Relaxed structures: BaPt4Cd

Biaxial strain was applied to BaPt4Cd in the (001) plane. Positive strain is tensile. The atoms and the rest of the lattice relaxed, so that the only stress is the imposed one.

BaPt4Cd (F-43m), relaxed in AM05 (VASP):
{"group": "F-43m", "cell": {"a": 7.691}, "sites": [["Ba", "4a", 0, 0, 0], ["Cd", "4d", 0.25, 0.25, 0.75], ["Pt", "16e", 0.1242, 0.1242, 0.3758]]}

BaPt4Cd (F-43m), relaxed in r2SCAN-L (VASP):
{"group": "F-43m", "cell": {"a": 7.838}, "sites": [["Ba", "4a", 0, 0, 0], ["Cd", "4d", 0.25, 0.25, 0.75], ["Pt", "16e", 0.1241, 0.1241, 0.3759]]}

BaPt4Cd (F-43m), relaxed in LDA (SIESTA):
{"group": "F-43m", "cell": {"a": 7.64}, "sites": [["Ba", "4a", 0, 0, 0], ["Cd", "4d", 0.25, 0.25, 0.75], ["Pt", "16e", 0.1242, 0.1242, 0.3758]]}

BaPt4Cd (F-43m), -2% biaxial strain in the (001) plane, relaxed in r2SCAN (our DFT code):
{"group": "I-4m2", "cell": {"a": 5.387, "c": 7.955}, "sites": [["Ba", "2a", 0, 0, 0], ["Cd", "2d", 0, 0.5, 0.75], ["Pt", "8i", 0, 0.2469, 0.3741]]}

BaPt4Cd (F-43m), -2% biaxial strain in the (001) plane, relaxed in PBEsol (our DFT code):
{"group": "I-4m2", "cell": {"a": 5.337, "c": 7.878}, "sites": [["Ba", "2a", 0, 0, 0], ["Cd", "2d", 0, 0.5, 0.75], ["Pt", "8i", 0, 0.2472, 0.3742]]}

BaPt4Cd (F-43m), -2% biaxial strain in the (001) plane, relaxed in r2SCAN+SOC (our DFT code):
{"group": "I-4m2", "cell": {"a": 5.383, "c": 7.958}, "sites": [["Ba", "2a", 0, 0, 0], ["Cd", "2d", 0, 0.5, 0.75], ["Pt", "8i", 0, 0.2465, 0.3738]]}

BaPt4Cd (F-43m), -2% biaxial strain in the (001) plane, relaxed in r2SCAN-L (VASP):
{"group": "I-4m2", "cell": {"a": 5.431, "c": 8.02}, "sites": [["Ba", "2a", 0, 0, 0], ["Cd", "2d", 0, 0.5, 0.75], ["Pt", "8i", 0, 0.2469, 0.3741]]}

BaPt4Cd (F-43m), -2% biaxial strain in the (001) plane, relaxed in HSE06 (our DFT code):
{"group": "I-4m2", "cell": {"a": 5.377, "c": 7.936}, "sites": [["Ba", "2a", 0, 0, 0], ["Cd", "2d", 0, 0.5, 0.75], ["Pt", "8i", 0, 0.2471, 0.3743]]}

BaPt4Cd (F-43m), -1% biaxial strain in the (001) plane, relaxed in r2SCAN (our DFT code):
{"group": "I-4m2", "cell": {"a": 5.442, "c": 7.864}, "sites": [["Ba", "2a", 0, 0, 0], ["Cd", "2d", 0, 0.5, 0.75], ["Pt", "8i", 0, 0.2474, 0.3749]]}

BaPt4Cd (F-43m), -1% biaxial strain in the (001) plane, relaxed in PBEsol (our DFT code):
{"group": "I-4m2", "cell": {"a": 5.391, "c": 7.789}, "sites": [["Ba", "2a", 0, 0, 0], ["Cd", "2d", 0, 0.5, 0.75], ["Pt", "8i", 0, 0.2477, 0.3749]]}

BaPt4Cd (F-43m), -1% biaxial strain in the (001) plane, relaxed in r2SCAN+SOC (our DFT code):
{"group": "I-4m2", "cell": {"a": 5.438, "c": 7.862}, "sites": [["Ba", "2a", 0, 0, 0], ["Cd", "2d", 0, 0.5, 0.75], ["Pt", "8i", 0, 0.2472, 0.3748]]}

BaPt4Cd (F-43m), -1% biaxial strain in the (001) plane, relaxed in r2SCAN-L (VASP):
{"group": "I-4m2", "cell": {"a": 5.487, "c": 7.928}, "sites": [["Ba", "2a", 0, 0, 0], ["Cd", "2d", 0, 0.5, 0.75], ["Pt", "8i", 0, 0.2475, 0.3749]]}

BaPt4Cd (F-43m), -1% biaxial strain in the (001) plane, relaxed in HSE06 (our DFT code):
{"group": "I-4m2", "cell": {"a": 5.432, "c": 7.847}, "sites": [["Ba", "2a", 0, 0, 0], ["Cd", "2d", 0, 0.5, 0.75], ["Pt", "8i", 0, 0.2477, 0.3751]]}

BaPt4Cd (F-43m), +1% biaxial strain in the (001) plane, relaxed in r2SCAN (our DFT code):
{"group": "I-4m2", "cell": {"a": 5.552, "c": 7.685}, "sites": [["Ba", "2a", 0, 0, 0], ["Cd", "2c", 0, 0.5, 0.25], ["Pt", "8i", 0, 0.2493, 0.623]]}

BaPt4Cd (F-43m), +1% biaxial strain in the (001) plane, relaxed in PBEsol (our DFT code):
{"group": "I-4m2", "cell": {"a": 5.5, "c": 7.614}, "sites": [["Ba", "2a", 0, 0, 0], ["Cd", "2c", 0, 0.5, 0.25], ["Pt", "8i", 0, 0.2495, 0.6232]]}

BaPt4Cd (F-43m), +1% biaxial strain in the (001) plane, relaxed in r2SCAN+SOC (our DFT code):
{"group": "I-4m2", "cell": {"a": 5.548, "c": 7.674}, "sites": [["Ba", "2a", 0, 0, 0], ["Cd", "2d", 0, 0.5, 0.75], ["Pt", "8i", 0, 0.2496, 0.3772]]}

BaPt4Cd (F-43m), +1% biaxial strain in the (001) plane, relaxed in r2SCAN-L (VASP):
{"group": "I-4m2", "cell": {"a": 5.598, "c": 7.749}, "sites": [["Ba", "2a", 0, 0, 0], ["Cd", "2d", 0, 0.5, 0.75], ["Pt", "8i", 0, 0.2494, 0.3769]]}

BaPt4Cd (F-43m), +1% biaxial strain in the (001) plane, relaxed in HSE06 (our DFT code):
{"group": "I-4m2", "cell": {"a": 5.541, "c": 7.672}, "sites": [["Ba", "2a", 0, 0, 0], ["Cd", "2d", 0, 0.5, 0.75], ["Pt", "8i", 0, 0.2493, 0.3767]]}

BaPt4Cd (F-43m), +2% biaxial strain in the (001) plane, relaxed in r2SCAN (our DFT code):
{"group": "I-4m2", "cell": {"a": 5.607, "c": 7.595}, "sites": [["Ba", "2a", 0, 0, 0], ["Cd", "2c", 0, 0.5, 0.25], ["Pt", "8i", 0, 0.2508, 0.6218]]}

BaPt4Cd (F-43m), +2% biaxial strain in the (001) plane, relaxed in PBEsol (our DFT code):
{"group": "I-4m2", "cell": {"a": 5.554, "c": 7.526}, "sites": [["Ba", "2a", 0, 0, 0], ["Cd", "2d", 0, 0.5, 0.75], ["Pt", "8i", 0, 0.2509, 0.378]]}

BaPt4Cd (F-43m), +2% biaxial strain in the (001) plane, relaxed in AM05 (VASP):
{"group": "I-4m2", "cell": {"a": 5.547, "c": 7.522}, "sites": [["Ba", "2a", 0, 0, 0], ["Cd", "2d", 0, 0.5, 0.75], ["Pt", "8i", 0, 0.2508, 0.3778]]}

BaPt4Cd (F-43m), +2% biaxial strain in the (001) plane, relaxed in r2SCAN+SOC (our DFT code):
{"group": "I-4m2", "cell": {"a": 5.603, "c": 7.579}, "sites": [["Ba", "2a", 0, 0, 0], ["Cd", "2d", 0, 0.5, 0.75], ["Pt", "8i", 0, 0.2514, 0.3788]]}

BaPt4Cd (F-43m), +2% biaxial strain in the (001) plane, relaxed in r2SCAN-L (VASP):
{"group": "I-4m2", "cell": {"a": 5.653, "c": 7.659}, "sites": [["Ba", "2a", 0, 0, 0], ["Cd", "2d", 0, 0.5, 0.75], ["Pt", "8i", 0, 0.2508, 0.3781]]}

BaPt4Cd (F-43m), +2% biaxial strain in the (001) plane, relaxed in HSE06 (our DFT code):
{"group": "I-4m2", "cell": {"a": 5.596, "c": 7.588}, "sites": [["Ba", "2a", 0, 0, 0], ["Cd", "2d", 0, 0.5, 0.75], ["Pt", "8i", 0, 0.2504, 0.3777]]}

BaPt4Cd (F-43m), +2% biaxial strain in the (001) plane, relaxed in LDA (SIESTA):
{"group": "I-4m2", "cell": {"a": 5.51, "c": 7.466}, "sites": [["Ba", "2a", 0, 0, 0], ["Cd", "2d", 0, 0.5, 0.75], ["Pt", "8i", 0, 0.2508, 0.378]]}

BaPt4Cd (F-43m), +2% biaxial strain in the (001) plane, other dimensions held, relaxed in r2SCAN (our DFT code):
{"group": "I-4m2", "cell": {"a": 5.607, "c": 7.774}, "sites": [["Ba", "2a", 0, 0, 0], ["Cd", "2c", 0, 0.5, 0.25], ["Pt", "8i", 0, 0.2492, 0.623]]}

BaPt4Cd (F-43m), +2% biaxial strain in the (001) plane, other dimensions held, relaxed in PBEsol (our DFT code):
{"group": "I-4m2", "cell": {"a": 5.554, "c": 7.701}, "sites": [["Ba", "2a", 0, 0, 0], ["Cd", "2d", 0, 0.5, 0.75], ["Pt", "8i", 0, 0.2494, 0.3768]]}

BaPt4Cd (F-43m), +2% biaxial strain in the (001) plane, other dimensions held, relaxed in r2SCAN+SOC (our DFT code):
{"group": "I-4m2", "cell": {"a": 5.603, "c": 7.768}, "sites": [["Ba", "2a", 0, 0, 0], ["Cd", "2d", 0, 0.5, 0.75], ["Pt", "8i", 0, 0.2494, 0.3772]]}

BaPt4Cd (F-43m), +2% biaxial strain in the (001) plane, other dimensions held, relaxed in r2SCAN-L (VASP):
{"group": "I-4m2", "cell": {"a": 5.653, "c": 7.838}, "sites": [["Ba", "2a", 0, 0, 0], ["Cd", "2d", 0, 0.5, 0.75], ["Pt", "8i", 0, 0.2493, 0.377]]}

BaPt4Cd (F-43m), +2% biaxial strain in the (001) plane, other dimensions held, relaxed in HSE06 (our DFT code):
{"group": "I-4m2", "cell": {"a": 5.596, "c": 7.759}, "sites": [["Ba", "2a", 0, 0, 0], ["Cd", "2d", 0, 0.5, 0.75], ["Pt", "8i", 0, 0.2492, 0.3768]]}
